CdHg2ZnTe4 (P3m1)

The starting structure is that of CdTe (P6_3mc), with 1/2 of the Cd replaced by Hg and 1/4 of the Cd replaced by Zn in one ordered arrangement.

How was it computed?
The geometry is from r2SCAN (our DFT code, 500 eV cutoff) under symmetry constraints. Single-point runs followed with G0W0@HSE06 (VASP).

Computing times, on virtual CPUs of a shared AMD EPYC server
Method | k-points | One run
r2SCAN (our DFT code) | 7×7×2 | 76 s on 1 CPU
r2SCAN+SOC (our DFT code) | 7×7×2 | 77 s on 2 CPUs
v2-sregTM (VASP) | 7×7×2 | not given
r2SCAN0 (VASP) | 4×4×1 | not given
HSE06 (our DFT code) | 4×4×1 | 94 s on 1 CPU
G0W0@HSE06 (VASP) | 3×3×1 | not given
evGW0@r2SCAN (VASP) | 3×3×1 | not given
One run is the wall time to compute the 8-atom cell from scratch, at fixed geometry with those k-points, plus any analysis of its bands, orbitals and charges, which differs between methods. Semilocal runs correct the energies, forces and stresses of r2SCAN0 (VASP) and HSE06 (our DFT code) for a coarse k-mesh, and a single run's time leaves them out.

The G0W0@HSE06 gap is rough, as its basis and k-mesh aren't fully converged. Spin-orbit coupling is left out of the properties listed below, though the crystal holds Hg and Te.

What does the calculation predict?
Band gap (eV): r2SCAN gives 0.24, G0W0@HSE06 gives 0.76
Formation energy (eV/atom): r2SCAN gives −0.358
Volume per atom (Å³): r2SCAN gives 33.69

The r2SCAN gap is so narrow that the bands may be crossed or inverted. The self-consistent evGW0@r2SCAN in the program VASP gives a band gap of 0.61 eV. r2SCAN0 typically makes a semiconductor's gap 0.7 eV too wide. The hybrid r2SCAN0 in the program VASP disagrees on the band gap, giving 1.54 eV. The machine-learned potential PET-OMat-S+D3(BJ) disagrees on the formation energy, giving −0.209 eV/atom. mBJ in the program VASP has no result, as it failed a test of convergence.

What is known of its stability?
At 0 K, r2SCAN finds no imaginary vibration at the zone centre.

Where are the atoms?
{"space_group": "P3m1 (No. 156)", "abc_angstrom": [4.55, 4.55, 15.031], "angles": [90, 90, 120], "sites": [["Zn", "1b", 0.3333, 0.6667, 0.2492], ["Cd", "1a", 0, 0, 0.4942], ["Te", "1a", 0, 0, 0.1977], ["Te", "1b", 0.3333, 0.6667, 0.4262], ["Te", "1a", 0, 0, 0.6825], ["Te", "1b", 0.3333, 0.6667, 0.9396], ["Hg", "1a", 0, 0, 0.0089], ["Hg", "1b", 0.3333, 0.6667, 0.7516]]}